Relaxed structures: Y8As3PS3

One point defect at a time was put into Y8As3PS3: P-on-S antisite; P interstitial; H interstitial. The perfect cell has 30 atoms. Its lattice was held, and the atoms relaxed.

Y8As3PS3 (R-3m), relaxed in r2SCAN:
{"group": "R-3m", "cell": {"a": 7.983, "c": 19.649}, "sites": [["As", "9d", 0, 0.5, 0.5], ["P", "3a", 0, 0, 0], ["S", "9e", 0, 0.5, 0], ["Y", "6c", 0, 0, 0.25], ["Y", "18h", 0.0049, 0.5025, 0.7477]]}

Y8As3PS3 (R-3m), relaxed in PBEsol:
{"group": "R-3m", "cell": {"a": 7.883, "c": 19.403}, "sites": [["As", "9d", 0, 0.5, 0.5], ["P", "3a", 0, 0, 0], ["S", "9e", 0, 0.5, 0], ["Y", "6c", 0, 0, 0.2509], ["Y", "18h", 0.0037, 0.5018, 0.7474]]}

A neutral P-on-S antisite in Y8As3PS3 (R-3m), 30-atom cell, relaxed in r2SCAN:
{"group": "C2/m", "cell": {"a": 13.827, "b": 7.983, "c": 13.887, "beta": 109.38}, "sites": [["As", "4i", 0.2499, 0, 0.2501], ["As", "8j", 0.0001, 0.2508, 0.7509], ["P", "2a", 0, 0, 0], ["P", "2c", 0, 0, 0.5], ["P", "2d", 0, 0.5, 0.5], ["S", "2b", 0, 0.5, 0], ["S", "4e", 0.25, 0.25, 0], ["S", "4f", 0.25, 0.25, 0.5], ["Y", "4i", 0.1233, 0, 0.3763], ["Y", "4i", 0.1233, 0.5, 0.3781], ["Y", "4i", 0.1236, 0, 0.8785], ["Y", "4i", 0.1253, 0.5, 0.8749], ["Y", "8j", 0.122, 0.2514, 0.6212], ["Y", "8j", 0.123, 0.2466, 0.1218]]}

A neutral P-on-S antisite in Y8As3PS3 (R-3m), 30-atom cell, relaxed in PBEsol:
{"group": "C2/m", "cell": {"a": 13.655, "b": 7.883, "c": 13.713, "beta": 109.39}, "sites": [["As", "4i", 0.2498, 0, 0.2499], ["As", "8j", 0.0001, 0.2506, 0.7508], ["P", "2a", 0, 0, 0], ["P", "2c", 0, 0, 0.5], ["P", "2d", 0, 0.5, 0.5], ["S", "2b", 0, 0.5, 0], ["S", "4e", 0.25, 0.25, 0], ["S", "4f", 0.25, 0.25, 0.5], ["Y", "4i", 0.1242, 0, 0.3771], ["Y", "4i", 0.1242, 0.5, 0.3786], ["Y", "4i", 0.1244, 0, 0.8789], ["Y", "4i", 0.1256, 0.5, 0.8763], ["Y", "8j", 0.1225, 0.251, 0.6211], ["Y", "8j", 0.123, 0.2476, 0.1212]]}

A neutral P interstitial in Y8As3PS3 (R-3m), 30-atom cell, relaxed in r2SCAN:
{"group": "R-3m", "cell": {"a": 7.983, "c": 39.299}, "sites": [["As", "9d", 0, 0.5, 0.5], ["As", "9e", 0, 0.5, 0], ["P", "3a", 0, 0, 0], ["P", "6c", 0, 0, 0.2498], ["S", "18h", 0.001, 0.5005, 0.2498], ["Y", "6c", 0, 0, 0.1254], ["Y", "6c", 0, 0, 0.3752], ["Y", "18h", 0.0014, 0.5007, 0.625], ["Y", "18h", 0.0059, 0.5029, 0.876]]}

A neutral P interstitial in Y8As3PS3 (R-3m), 30-atom cell, relaxed in PBEsol:
{"group": "R-3m", "cell": {"a": 7.883, "c": 38.806}, "sites": [["As", "9d", 0, 0.5, 0.5], ["As", "9e", 0, 0.5, 0], ["P", "3b", 0, 0, 0.5], ["P", "6c", 0, 0, 0.2503], ["S", "18h", 0.0008, 0.5004, 0.7498], ["Y", "6c", 0, 0, 0.1244], ["Y", "6c", 0, 0, 0.3751], ["Y", "18h", 0.0025, 0.5012, 0.1248], ["Y", "18h", 0.0045, 0.5023, 0.3762]]}

A neutral H interstitial in Y8As3PS3 (R-3m), 30-atom cell, relaxed in r2SCAN:
{"group": "R3m", "cell": {"a": 7.983, "c": 39.299}, "sites": [["As", "9b", 0.0007, 0.5003, 0.749], ["As", "9b", 0.167, 0.3341, 0.5823], ["H", "3a", 0, 0, 0.2838], ["P", "3a", 0, 0, 0.4984], ["P", "3a", 0, 0, 0.9986], ["S", "9b", 0.0018, 0.5009, 0.4987], ["S", "9b", 0.1696, 0.3392, 0.3332], ["Y", "3a", 0, 0, 0.1244], ["Y", "3a", 0, 0, 0.3746], ["Y", "3a", 0, 0, 0.6232], ["Y", "3a", 0, 0, 0.8738], ["Y", "9b", 0.0035, 0.5017, 0.1249], ["Y", "9b", 0.17, 0.3399, 0.2053], ["Y", "9b", 0.1701, 0.3403, 0.9582], ["Y", "9b", 0.1706, 0.3411, 0.7062]]}

A neutral H interstitial in Y8As3PS3 (R-3m), 30-atom cell, relaxed in PBEsol:
{"group": "R3m", "cell": {"a": 7.883, "c": 38.806}, "sites": [["As", "9b", 0.0008, 0.5004, 0.7508], ["As", "9b", 0.167, 0.3339, 0.5841], ["H", "3a", 0, 0, 0.723], ["P", "3a", 0, 0, 0.0011], ["P", "3a", 0, 0, 0.5016], ["S", "9b", 0.0031, 0.5016, 0.0003], ["S", "9b", 0.167, 0.3339, 0.8342], ["Y", "3a", 0, 0, 0.1265], ["Y", "3a", 0, 0, 0.3759], ["Y", "3a", 0, 0, 0.6257], ["Y", "3a", 0, 0, 0.875], ["Y", "9b", 0.0048, 0.5024, 0.3746], ["Y", "9b", 0.0062, 0.5031, 0.6272], ["Y", "9b", 0.0075, 0.5038, 0.1279], ["Y", "9b", 0.1677, 0.3354, 0.2079]]}
